Relaxed structures: In6S7

In In6S7, a fraction x of the In atoms was replaced by Al. Every composition used one cell of 26 atoms with 12 of these sites, and the atoms and the lattice relaxed.

In6S7 (P21/m), relaxed in PBEsol:
{"group": "P2_1/m", "cell": {"a": 9.054, "b": 3.875, "c": 17.086, "beta": 101.84}, "sites": [["In", "2e", 0.0241, 0.75, 0.605], ["In", "2e", 0.0591, 0.75, 0.1191], ["In", "2e", 0.1864, 0.25, 0.8081], ["In", "2e", 0.326, 0.75, 0.4679], ["In", "2e", 0.3536, 0.25, 0.0458], ["In", "2e", 0.4584, 0.75, 0.2728], ["S", "2e", 0.1146, 0.75, 0.3432], ["S", "2e", 0.1617, 0.75, 0.9915], ["S", "2e", 0.1687, 0.25, 0.5311], ["S", "2e", 0.2404, 0.25, 0.1742], ["S", "2e", 0.2516, 0.75, 0.7249], ["S", "2e", 0.4463, 0.25, 0.9089], ["S", "2e", 0.4633, 0.25, 0.4083]]}
